Computed properties of HgZn3SeS3 (Pmm2)

This crystal was derived from HgZn3SeTe3 (Pmm2; itself made from ZnTe by substitution) by replacing Te by S.

The geometry is from HSE06 (our DFT code, 420 eV cutoff) under symmetry constraints. Single-point runs followed with LAK (VASP). Values from r2SCAN (our DFT code) and the machine-learned potential PET-OMat-S follow a separate relaxation.

Computing times, on virtual CPUs of a shared AMD EPYC server
Method | k-points | One run
HSE06 (our DFT code) | 6×3×4 | 65 s on 2 CPUs
r2SCAN (our DFT code) | 6×3×4 | 51 s on 1 CPU
rMGGAC (VASP) | 6×3×4 | not given
LAK (VASP) | 6×3×4 | not given
RS-DDH (VASP) | 3×2×2 | not given
PET-OMat-S | n/a | under 1 s on 1 CPU
One run is the wall time to compute the 8-atom cell from scratch, at fixed geometry with those k-points, plus any analysis of its bands, orbitals and charges, which differs between methods. One run of RS-DDH (VASP) leaves out the run for its permittivity.

Spin-orbit coupling is left out of the properties listed below, though the crystal holds Hg. The formation energy's elemental references include the S8 molecule.

Property | Method and value
Band gap (eV) | HSE06 gives 2.03, r2SCAN gives 1.43, LAK gives 1.78
Formation energy (eV/atom) | HSE06 gives −0.760, r2SCAN gives −0.760, PET-OMat-S gives −0.610
Volume per atom (Å³) | HSE06 gives 22.12, r2SCAN gives 21.80, PET-OMat-S gives 22.58
Bulk modulus (GPa) | PET-OMat-S gives 60
Harmonic-mean electron mass (m_e) | r2SCAN gives 0.145
Harmonic-mean hole mass (m_e) | r2SCAN gives 0.32
Shear modulus (GPa) | PET-OMat-S gives 27
Debye temperature from elasticity (K) | PET-OMat-S gives 268

In HSE06 the gap is direct. WC in the program ABINIT disagrees on the band gap, giving 0.83 eV.

At 0 K, HSE06 finds no imaginary vibration at the zone centre.

The crystal is orthorhombic (Pmm2). Its primitive cell in fractional coordinates:
a, b, c = 3.958, 7.931, 5.636 Å; α, β, γ = 90°, 90°, 90°
Zn 0 0 0.4825
Zn 0.5 0.7511 0.0061
Zn 0.5 0.2489 0.0061
Se 0.5 0 0.7414
S 0 0.7605 0.2372
S 0.5 0.5 0.787
S 0 0.2395 0.2372
Hg 0 0.5 0.5025

Hg has 4 S at 2.55 Å.